Relaxed structures: CsRbScTlCl6

In CsRbScTlCl6, every Sc atom was replaced by Y, Sb or Bi. Each began in the structure of CsRbScTlCl6, and the atoms and the lattice relaxed within its symmetry.

CsRbYTlCl6 (F-43m), held on the lattice of CsRbScTlCl6, relaxed in PBEsol (GPAW):
{"group": "F-43m", "cell": {"a": 10.89}, "sites": [["Cl", "24f", 0, 0, 0.2352], ["Cs", "4d", 0.25, 0.25, 0.75], ["Rb", "4c", 0.25, 0.25, 0.25], ["Tl", "4b", 0, 0, 0.5], ["Y", "4a", 0, 0, 0]]}
